Relaxed structures: AlSc4N5

Films of AlSc4N5 with (100) faces were cut to different thicknesses. Each has the bulk's composition, and bare surfaces. Indices refer to the conventional cell of the ordered crystal (I4/m). On the cubic axes of the simpler crystal in which Sc and Al aren't told apart, (100) is of the type {310}. The in-plane lattice was held at the bulk's, and all atoms relaxed.

The (100) surface of AlSc4N5 (I4/m), 3.5 Å film, relaxed in PBEsol:
10
Lattice="6.9383 0 0 0 4.4226 0 0 0 15.9007" pbc="T T F"
N 0 0 6.409
Sc 0 2.211 6.442
Sc 1.464 0 7.95
N 3.469 0 7.95
Sc 5.474 0 7.951
N 1.519 2.211 7.95
Al 3.469 2.211 7.95
N 5.419 2.211 7.951
N 0 0 9.492
Sc 0 2.211 9.459

The (100) surface of AlSc4N5 (I4/m), 6.9 Å film, relaxed in PBEsol:
20
Lattice="6.9383 0 0 0 4.4226 0 0 0 19.3699" pbc="T T F"
N 6.676 0 6.356
Sc 6.718 2.211 6.367
Sc 1.636 0 7.272
N 1.687 2.211 7.265
Sc 5.589 0 8.134
N 5.514 2.211 8.122
N 3.515 0 8.152
Al 3.486 2.211 8.23
N 0.649 0 9.278
Sc 0.63 2.211 9.268
Sc 2.839 0 10.102
N 2.82 2.211 10.092
Al 6.922 0 11.14
N 4.894 0 11.248
Sc 4.818 2.211 11.236
N 6.892 2.211 11.218
N 1.782 0 12.105
Sc 1.833 2.211 12.097
Sc 3.69 0 13.003
N 3.732 2.211 13.014

The (100) surface of AlSc4N5 (I4/m), 10.4 Å film, relaxed in PBEsol:
30
Lattice="6.9383 0 0 0 4.4226 0 0 0 22.8391" pbc="T T F"
N 6.493 0 6.519
Sc 6.526 2.211 6.535
Sc 1.487 0 7.325
N 1.529 2.211 7.326
N 3.429 0 8.047
Al 3.361 2.211 8.161
Sc 5.492 0 8.409
N 5.437 2.211 8.415
N 0.675 0 9.396
Sc 0.674 2.211 9.373
N 2.784 2.211 10.041
Sc 2.783 0 10.065
N 4.947 0 10.714
Sc 4.881 2.211 10.698
Al 0 0 11.42
N 0 2.211 11.42
N 1.991 0 12.125
Sc 2.057 2.211 12.141
Sc 4.156 0 12.774
N 4.155 2.211 12.798
N 6.264 0 13.443
Sc 6.265 2.211 13.466
Sc 1.446 0 14.43
N 1.501 2.211 14.424
Al 3.577 2.211 14.678
N 3.51 0 14.792
Sc 5.452 0 15.514
N 5.409 2.211 15.513
N 0.445 0 16.32
Sc 0.412 2.211 16.304

The (100) surface of AlSc4N5 (I4/m), 13.9 Å film, relaxed in PBEsol:
40
Lattice="6.9383 0 0 0 4.4226 0 0 0 26.3083" pbc="T T F"
N 6.507 0 6.517
Sc 6.542 2.211 6.529
Sc 1.503 0 7.312
N 1.546 2.211 7.308
N 3.443 0 8.038
Al 3.379 2.211 8.151
Sc 5.507 0 8.396
N 5.451 2.211 8.403
N 0.681 0 9.395
Sc 0.684 2.211 9.37
Sc 2.808 0 10.049
N 2.8 2.211 10.015
N 4.945 0 10.744
Sc 4.884 2.211 10.726
Al 6.923 0 11.362
N 6.936 2.211 11.394
N 2.016 0 12.109
Sc 2.074 2.211 12.13
Sc 4.171 0 12.809
N 4.157 2.211 12.833
N 6.251 0 13.475
Sc 6.236 2.211 13.499
Sc 1.395 0 14.178
N 1.453 2.211 14.2
N 3.472 0 14.915
Al 3.484 2.211 14.946
Sc 5.523 0 15.583
N 5.463 2.211 15.564
N 0.669 0 16.293
Sc 0.661 2.211 16.259
Sc 2.786 0 16.939
N 2.789 2.211 16.913
N 4.956 0 17.905
Sc 4.901 2.211 17.912
Al 0.09 0 18.157
N 0.026 2.211 18.271
N 1.923 0 19
Sc 1.966 2.211 18.996
Sc 3.866 0 19.779
N 3.9 2.211 19.792
